Crystal record: Zr2GaBi (Amm2)

The starting structure is that of ZrSi (Cmcm), with Si replaced by equal parts of Ga and Bi in one ordered arrangement.

Structure relaxed by PBEsol in the program VASP. Relaxed separately: the machine-learned potential PET-OMAD-S.

Computing times, on virtual CPUs of a shared server
Method | k-points | One run
PBEsol (VASP) | 9×10×10 | 5.4 min on 1 CPU
PET-OMAD-S | n/a | under 1 s on 1 CPU
One run is the wall time to compute the 4-atom cell from scratch, at fixed geometry with those k-points, plus any analysis of its bands, orbitals and charges, which differs between methods.

The density of states is a broadened average over interpolated bands, and can be 20% or more from the value at the Fermi level itself. The Fermi velocity is from interpolated bands, which at times puts it 10 to 20% too low.

The crystal is orthorhombic (Amm2). Its primitive cell in extended XYZ format, in Å:
4
Lattice="4.0743 0 0 0 1.9588 5.377 0 -1.9588 5.377" pbc="T T T"
Ga 2.037 0 9.668
Zr 0 0 3.891
Zr 2.037 0 7.029
Bi 0 0 0.92

At 0 K, PET-OMAD-S finds it unstable, with imaginary vibration in a supercell of 64 atoms (down to 53i cm⁻¹).

Formation energy (eV/atom): PBEsol gives −0.421, PET-OMAD-S gives −0.422
Volume per atom (Å³): PBEsol gives 21.46, PET-OMAD-S gives 21.52
Bulk modulus (GPa): PET-OMAD-S gives 100
Density of states at E_F (states/eV per atom): PBEsol gives 0.37
Mean Fermi velocity (10⁵ m/s): PBEsol gives 3.7

It has no band gap in PBEsol, and the states at the Fermi level are mainly Zr d.